Relaxed structures: TiCu

Biaxial strain was applied to TiCu in the (001) plane. Positive strain is tensile. The atoms and the rest of the lattice relaxed, so that the only stress is the imposed one.

TiCu (P4/nmm), +1% biaxial strain in the (001) plane, relaxed in PBEsol (our DFT code):
{"group": "P4/nmm", "origin": 2, "cell": {"a": 3.109, "c": 5.771}, "sites": [["Cu", "2c", 0.25, 0.25, 0.8895], ["Ti", "2c", 0.25, 0.25, 0.3546]]}

TiCu (P4/nmm), +1% biaxial strain in the (001) plane, relaxed in PBE (GPAW):
{"group": "P4/nmm", "origin": 2, "cell": {"a": 3.156, "c": 5.858}, "sites": [["Cu", "2c", 0.25, 0.25, 0.8883], ["Ti", "2c", 0.25, 0.25, 0.3557]]}

TiCu (P4/nmm), +2% biaxial strain in the (001) plane, relaxed in PBEsol (our DFT code):
{"group": "P4/nmm", "origin": 2, "cell": {"a": 3.139, "c": 5.714}, "sites": [["Cu", "2c", 0.25, 0.25, 0.8886], ["Ti", "2c", 0.25, 0.25, 0.3544]]}

TiCu (P4/nmm), +2% biaxial strain in the (001) plane, relaxed in PBE (GPAW):
{"group": "P4/nmm", "origin": 2, "cell": {"a": 3.188, "c": 5.8}, "sites": [["Cu", "2c", 0.25, 0.25, 0.8873], ["Ti", "2c", 0.25, 0.25, 0.3555]]}

TiCu (P4/nmm), +3% biaxial strain in the (001) plane, relaxed in PBEsol (our DFT code):
{"group": "P4/nmm", "origin": 2, "cell": {"a": 3.17, "c": 5.663}, "sites": [["Cu", "2c", 0.25, 0.25, 0.8875], ["Ti", "2c", 0.25, 0.25, 0.3542]]}

TiCu (P4/nmm), +3% biaxial strain in the (001) plane, relaxed in PBE (GPAW):
{"group": "P4/nmm", "origin": 2, "cell": {"a": 3.219, "c": 5.747}, "sites": [["Cu", "2c", 0.25, 0.25, 0.8862], ["Ti", "2c", 0.25, 0.25, 0.3553]]}

TiCu (P4/nmm), +3% biaxial strain in the (001) plane, relaxed in r2SCAN (our DFT code):
{"group": "P4/nmm", "origin": 2, "cell": {"a": 3.194, "c": 5.698}, "sites": [["Cu", "2c", 0.25, 0.25, 0.8877], ["Ti", "2c", 0.25, 0.25, 0.3534]]}

TiCu (P4/nmm), +3% biaxial strain in the (001) plane, other dimensions held, relaxed in PBEsol (our DFT code):
{"group": "P4/nmm", "origin": 2, "cell": {"a": 3.17, "c": 5.835}, "sites": [["Cu", "2c", 0.25, 0.25, 0.8892], ["Ti", "2c", 0.25, 0.25, 0.3542]]}

TiCu (P4/nmm), +3% biaxial strain in the (001) plane, other dimensions held, relaxed in PBE (GPAW):
{"group": "P4/nmm", "origin": 2, "cell": {"a": 3.219, "c": 5.924}, "sites": [["Cu", "2c", 0.25, 0.25, 0.8876], ["Ti", "2c", 0.25, 0.25, 0.3556]]}
